Relaxed structures: CoPSe

Films of CoPSe with (001) faces were cut to different thicknesses. Each has the bulk's composition, and bare surfaces. The in-plane lattice was held at the bulk's, and all atoms relaxed.

The (001) surface of CoPSe (P213), 5.5 Å film, relaxed in r2SCAN:
12
Lattice="5.5836 0 0 0 5.5836 0 0 0 17.1101" pbc="T T F"
Se 2.715 0.721 6.632
Se 5.507 4.862 6.632
Co 4.767 1.395 7.443
Co 1.975 4.189 7.443
P 1.228 2.146 7.679
P 4.02 3.438 7.679
P 4.355 0.646 9.431
P 1.564 4.937 9.431
Co 0.817 1.397 9.667
Co 3.608 4.187 9.667
Se 2.869 2.071 10.478
Se 0.077 3.513 10.478

The (001) surface of CoPSe (P213), 5.5 Å film, relaxed in PBEsol:
12
Lattice="5.52 0 0 0 5.52 0 0 0 17.1101" pbc="T T F"
Se 2.743 0.698 6.652
Se 5.503 4.823 6.652
Co 4.759 1.365 7.475
Co 1.999 4.155 7.475
P 1.248 2.148 7.672
P 4.008 3.372 7.672
P 4.272 0.612 9.438
P 1.512 4.908 9.438
Co 0.761 1.395 9.635
Co 3.521 4.125 9.635
Se 2.777 2.063 10.458
Se 0.017 3.458 10.458

The (001) surface of CoPSe (P213), 5.5 Å film, relaxed in r2SCAN+rVV10:
12
Lattice="5.568 0 0 0 5.568 0 0 0 17.1101" pbc="T T F"
Se 2.717 0.718 6.634
Se 5.501 4.85 6.634
Co 4.762 1.388 7.45
Co 1.978 4.18 7.45
P 1.232 2.144 7.677
P 4.016 3.424 7.677
P 4.336 0.64 9.433
P 1.552 4.928 9.433
Co 0.806 1.396 9.66
Co 3.59 4.172 9.66
Se 2.851 2.066 10.476
Se 0.067 3.502 10.476

The (001) surface of CoPSe (P213), 8.3 Å film, relaxed in r2SCAN:
18
Lattice="5.5836 0 0 0 5.5836 0 0 0 19.8701" pbc="T T F"
Se 2.092 0.619 6.448
P 3.403 3.339 6.659
Co 4.208 1.453 7.253
Co 1.503 4.11 7.338
Se 4.869 4.828 7.679
P 0.756 2.005 7.773
Se 3.533 2.071 9.307
P 2.087 4.874 9.288
Co 1.354 1.321 9.88
Co 4.146 4.262 9.99
P 4.879 0.71 10.582
Se 0.741 3.512 10.563
P 3.548 3.579 12.097
Se 2.077 0.755 12.191
Co 4.295 1.474 12.533
Co 1.416 4.131 12.617
P 0.611 2.245 13.211
Se 4.884 4.964 13.422

The (001) surface of CoPSe (P213), 8.3 Å film, relaxed in PBEsol:
18
Lattice="5.52 0 0 0 5.52 0 0 0 19.8701" pbc="T T F"
Se 2.101 0.567 6.482
P 3.332 3.258 6.727
Co 4.17 1.399 7.275
Co 1.47 4.04 7.374
Se 4.823 4.761 7.717
P 0.739 1.968 7.798
Se 3.48 2.06 9.309
P 2.079 4.836 9.288
Co 1.339 1.307 9.884
Co 4.099 4.213 9.986
P 4.839 0.684 10.582
Se 0.72 3.46 10.561
P 3.499 3.552 12.072
Se 2.063 0.759 12.153
Co 4.23 1.48 12.496
Co 1.41 4.121 12.595
P 0.572 2.262 13.143
Se 4.861 4.953 13.389

The (001) surface of CoPSe (P213), 8.3 Å film, relaxed in r2SCAN+rVV10:
18
Lattice="5.568 0 0 0 5.568 0 0 0 19.8701" pbc="T T F"
Se 2.086 0.616 6.452
P 3.395 3.33 6.661
Co 4.198 1.446 7.257
Co 1.496 4.098 7.341
Se 4.856 4.815 7.691
P 0.753 2 7.779
Se 3.522 2.067 9.307
P 2.082 4.862 9.288
Co 1.351 1.318 9.881
Co 4.135 4.25 9.989
P 4.866 0.706 10.583
Se 0.738 3.501 10.563
P 3.537 3.568 12.091
Se 2.072 0.753 12.179
Co 4.28 1.47 12.529
Co 1.414 4.122 12.613
P 0.611 2.238 13.21
Se 4.87 4.952 13.419

The (001) surface of CoPSe (P213), 11.0 Å film, relaxed in r2SCAN:
24
Lattice="5.5836 0 0 0 5.5836 0 0 0 22.6301" pbc="T T F"
Se 2.051 0.655 6.424
P 3.382 3.379 6.629
Co 4.174 1.489 7.229
Co 1.471 4.146 7.306
Se 4.836 4.859 7.682
P 0.721 2.043 7.755
Se 3.508 2.097 9.283
P 2.044 4.89 9.266
Co 1.322 1.354 9.855
Co 4.122 4.283 9.977
P 4.849 0.758 10.577
Se 0.721 3.547 10.581
Se 2.071 0.755 12.049
P 3.527 3.55 12.053
Co 4.253 1.492 12.654
Co 1.47 4.146 12.775
Se 4.868 4.889 13.348
P 0.748 2.098 13.364
Se 3.539 2.067 14.948
P 2.071 4.835 14.876
Co 1.321 1.354 15.324
Co 4.201 4.281 15.401
P 4.993 0.587 16.001
Se 0.741 3.447 16.206

The (001) surface of CoPSe (P213), 11.0 Å film, relaxed in PBEsol:
24
Lattice="5.52 0 0 0 5.52 0 0 0 22.6301" pbc="T T F"
Se 2.062 0.621 6.47
P 3.316 3.315 6.709
Co 4.139 1.452 7.263
Co 1.443 4.093 7.35
Se 4.794 4.81 7.74
P 0.707 2.023 7.798
Se 3.456 2.097 9.295
P 2.034 4.86 9.279
Co 1.309 1.351 9.875
Co 4.076 4.245 9.993
P 4.806 0.749 10.597
Se 0.702 3.505 10.6
Se 2.058 0.745 12.03
P 3.474 3.509 12.033
Co 4.204 1.485 12.637
Co 1.451 4.111 12.755
Se 4.824 4.857 13.335
P 0.726 2.1 13.351
P 2.053 4.783 14.833
Se 3.486 2.05 14.89
Co 1.317 1.333 15.28
Co 4.141 4.212 15.367
P 4.964 0.555 15.921
Se 0.698 3.381 16.16

The (001) surface of CoPSe (P213), 11.0 Å film, relaxed in r2SCAN+rVV10:
24
Lattice="5.568 0 0 0 5.568 0 0 0 22.6301" pbc="T T F"
Se 2.046 0.653 6.431
P 3.376 3.37 6.635
Co 4.165 1.483 7.237
Co 1.466 4.135 7.314
Se 4.824 4.847 7.697
P 0.719 2.039 7.765
Se 3.497 2.093 9.286
P 2.04 4.878 9.27
Co 1.32 1.351 9.86
Co 4.111 4.27 9.979
P 4.837 0.755 10.581
Se 0.718 3.535 10.584
Se 2.066 0.751 12.046
P 3.515 3.539 12.049
Co 4.241 1.486 12.651
Co 1.464 4.135 12.77
Se 4.855 4.877 13.344
P 0.744 2.094 13.36
Se 3.528 2.063 14.933
P 2.065 4.823 14.865
Co 1.318 1.351 15.316
Co 4.187 4.267 15.394
P 4.976 0.586 15.995
Se 0.738 3.437 16.199

The (001) surface of CoPSe (P213), 13.8 Å film, relaxed in r2SCAN:
30
Lattice="5.5836 0 0 0 5.5836 0 0 0 25.3901" pbc="T T F"
Se 2.071 0.619 6.41
P 3.4 3.342 6.613
Co 4.194 1.453 7.213
Co 1.49 4.11 7.293
P 0.741 2.008 7.74
Se 4.855 4.824 7.665
Se 3.529 2.062 9.267
P 2.064 4.854 9.25
Co 1.343 1.319 9.839
Co 4.142 4.248 9.957
P 4.872 0.719 10.561
Se 0.738 3.511 10.571
Se 2.085 0.725 12.03
P 3.551 3.531 12.036
Co 4.272 1.459 12.629
Co 1.481 4.125 12.761
P 0.759 2.052 13.354
Se 4.877 4.858 13.36
Se 3.53 2.072 14.82
P 2.08 4.865 14.829
Co 1.35 1.335 15.433
Co 4.135 4.265 15.551
P 4.856 0.73 16.14
Se 0.737 3.521 16.123
Se 2.063 0.76 17.725
P 3.533 3.576 17.65
Co 4.282 1.474 18.097
Co 1.402 4.131 18.177
P 0.608 2.241 18.778
Se 4.863 4.964 18.98

The (001) surface of CoPSe (P213), 13.8 Å film, relaxed in PBEsol:
30
Lattice="5.52 0 0 0 5.52 0 0 0 25.3901" pbc="T T F"
Se 2.08 0.573 6.472
P 3.33 3.267 6.709
Co 4.156 1.405 7.263
Co 1.459 4.045 7.353
Se 4.81 4.764 7.737
P 0.724 1.976 7.799
Se 3.477 2.049 9.296
P 2.053 4.81 9.28
Co 1.33 1.303 9.873
Co 4.094 4.197 9.987
P 4.829 0.696 10.597
Se 0.717 3.457 10.607
Se 2.073 0.705 12.025
P 3.5 3.48 12.033
Co 4.222 1.441 12.63
Co 1.462 4.079 12.76
P 0.74 2.04 13.357
Se 4.833 4.815 13.365
Se 3.477 2.063 14.783
P 2.069 4.824 14.793
Co 1.334 1.323 15.403
Co 4.09 4.217 15.517
P 4.813 0.71 16.11
Se 0.717 3.471 16.094
P 3.484 3.544 17.591
Se 2.05 0.756 17.653
Co 4.219 1.475 18.037
Co 1.396 4.115 18.127
P 0.57 2.253 18.682
Se 4.84 4.947 18.918

The (001) surface of CoPSe (P213), 13.8 Å film, relaxed in r2SCAN+rVV10:
30
Lattice="5.568 0 0 0 5.568 0 0 0 25.3901" pbc="T T F"
Se 2.065 0.616 6.422
P 3.392 3.333 6.623
Co 4.184 1.447 7.226
Co 1.484 4.098 7.305
Se 4.843 4.811 7.685
P 0.738 2.003 7.755
Se 3.518 2.057 9.275
P 2.059 4.841 9.259
Co 1.34 1.315 9.848
Co 4.13 4.235 9.964
P 4.859 0.715 10.569
Se 0.734 3.5 10.578
Se 2.08 0.722 12.031
P 3.539 3.52 12.037
Co 4.259 1.454 12.63
Co 1.475 4.114 12.76
P 0.755 2.048 13.353
Se 4.864 4.846 13.359
Se 3.518 2.068 14.812
P 2.075 4.853 14.821
Co 1.346 1.333 15.426
Co 4.124 4.253 15.542
P 4.843 0.727 16.131
Se 0.734 3.511 16.115
P 3.522 3.565 17.635
Se 2.059 0.757 17.705
Co 4.268 1.47 18.085
Co 1.4 4.121 18.165
P 0.608 2.235 18.767
Se 4.849 4.952 18.969
